Relaxed structures: Sc2GeSiO7

In Sc2GeSiO7, a fraction x of the Sc atoms was replaced by Ga. Every composition used one cell of 11 atoms with 2 of these sites, and the atoms and the lattice relaxed.

ScGaGeSiO7 (P1), relaxed in PBEsol:
11
Lattice="3.1657 -4.2619 0.0509 3.0644 4.1861 -0.0182 -0.9557 -0.0255 4.7176" pbc="T T T"
Sc 3.134 -1.716 0.064
O 1.437 1.451 0.941
O 1.201 -1.551 1
O 3.274 -0.181 1.496
Ge 1.214 -0.029 1.908
O 2.647 -3.955 2.199
Si 4.27 -0.077 2.816
O 1.691 -0.084 3.624
O 4.158 -1.438 3.725
O 3.912 1.238 3.753
Ga 2.121 1.559 4.635
